Relaxed structures: Pt2Pd2Ni5

Films of Pt2Pd2Ni5 with (100) faces were cut to different thicknesses. Each has the bulk's composition, and bare surfaces. Indices refer to the conventional cell of the ordered crystal (C2/m). The in-plane lattice was held at the bulk's, and all atoms relaxed.

The (100) surface of Pt2Pd2Ni5 (C2/m), 5.2 Å film, spin-polarized, relaxed in PBEsol:
9
Lattice="3.7252 0 0 0 5.8122 0 0 0 17.5544" pbc="T T F"
Ni 1.863 3.129 6.671
Ni 0 4.622 7.252
Pd 1.863 0.493 7.456
Pt 0 2.301 8.059
Ni 1.863 4.078 8.777
Pt 0 0.044 9.495
Pd 1.863 1.851 10.098
Ni 0 3.535 10.302
Ni 1.863 5.028 10.883

The (100) surface of Pt2Pd2Ni5 (C2/m), 10.4 Å film, spin-polarized, relaxed in PBEsol:
18
Lattice="3.7252 0 0 0 5.8122 0 0 0 22.7428" pbc="T T F"
Ni 1.863 3.143 6.691
Ni 0 4.606 7.202
Pd 1.863 0.497 7.452
Pt 0 2.337 8.095
Ni 1.863 4.079 8.841
Pt 0 5.76 9.424
Pd 1.863 1.784 10.013
Ni 0 3.472 10.506
Ni 1.863 5.172 11.052
Ni 0 1.251 11.691
Ni 1.863 2.951 12.237
Pd 0 4.64 12.73
Pt 1.863 0.664 13.319
Ni 0 2.344 13.902
Pt 1.863 4.087 14.648
Pd 0 0.114 15.291
Ni 1.863 1.817 15.54
Ni 0 3.281 16.052

The (100) surface of Pt2Pd2Ni5 (C2/m), 15.6 Å film, spin-polarized, relaxed in PBEsol:
27
Lattice="3.7252 0 0 0 5.8122 0 0 0 27.9312" pbc="T T F"
Ni 1.863 3.155 6.696
Ni 0 4.61 7.218
Pd 1.863 0.495 7.447
Pt 0 2.334 8.088
Ni 1.863 4.084 8.848
Pt 0 5.767 9.434
Pd 1.863 1.785 10.001
Ni 0 3.469 10.5
Ni 1.863 5.183 11.062
Ni 0 1.258 11.697
Ni 1.863 2.944 12.219
Pd 0 4.639 12.719
Pt 1.863 0.696 13.336
Ni 0 2.345 13.966
Pt 1.863 3.993 14.595
Pd 0 0.05 15.212
Ni 1.863 1.745 15.713
Ni 0 3.432 16.234
Ni 1.863 5.319 16.869
Ni 0 1.22 17.432
Pd 1.863 2.904 17.93
Pt 0 4.735 18.497
Ni 1.863 0.605 19.083
Pt 0 2.356 19.843
Pd 1.863 4.194 20.485
Ni 0 0.079 20.713
Ni 1.863 1.534 21.235

The (100) surface of Pt2Pd2Ni5 (C2/m), 20.8 Å film, spin-polarized, relaxed in PBEsol:
36
Lattice="3.7252 0 0 0 5.8122 0 0 0 33.1196" pbc="T T F"
Ni 1.863 3.158 6.691
Ni 0 4.618 7.213
Pd 1.863 0.502 7.443
Pt 0 2.341 8.084
Ni 1.863 4.091 8.843
Pt 0 5.774 9.431
Pd 1.863 1.791 9.999
Ni 0 3.475 10.493
Ni 1.863 5.188 11.059
Ni 0 1.265 11.696
Ni 1.863 2.95 12.221
Pd 0 4.64 12.713
Pt 1.863 0.699 13.331
Ni 0 2.352 13.966
Pt 1.863 4.001 14.599
Pd 0 0.054 15.202
Ni 1.863 1.747 15.705
Ni 0 3.445 16.246
Ni 1.863 5.323 16.874
Ni 0 1.209 17.415
Pd 1.863 2.902 17.918
Pt 0 4.767 18.52
Ni 1.863 0.604 19.153
Pt 0 2.257 19.789
Pd 1.863 4.128 20.406
Ni 0 0.006 20.899
Ni 1.863 1.691 21.424
Ni 0 3.58 22.061
Ni 1.863 5.293 22.626
Pd 0 1.164 23.12
Pt 1.863 2.994 23.688
Ni 0 4.677 24.276
Pt 1.863 0.615 25.035
Pd 0 2.453 25.676
Ni 1.863 4.15 25.907
Ni 0 5.61 26.429
